Relaxed structures: In2GaAlO4

The Al and Ga atoms of In2GaAlO4 were arranged in different patterns on the sites that they share. All patterns used one cell of 24 atoms with 6 of these sites, and the atoms and the lattice relaxed.

In2GaAlO4 (P-3m1), relaxed in PBE (Quantum ESPRESSO):
{"group": "P-3m1", "cell": {"a": 2.984, "c": 13.139}, "sites": [["Al", "1b", 0, 0, 0.5], ["Ga", "1a", 0, 0, 0], ["In", "2d", "1/3", "2/3", 0.7471], ["O", "2d", "1/3", "2/3", 0.5728], ["O", "2d", "1/3", "2/3", 0.9209]]}
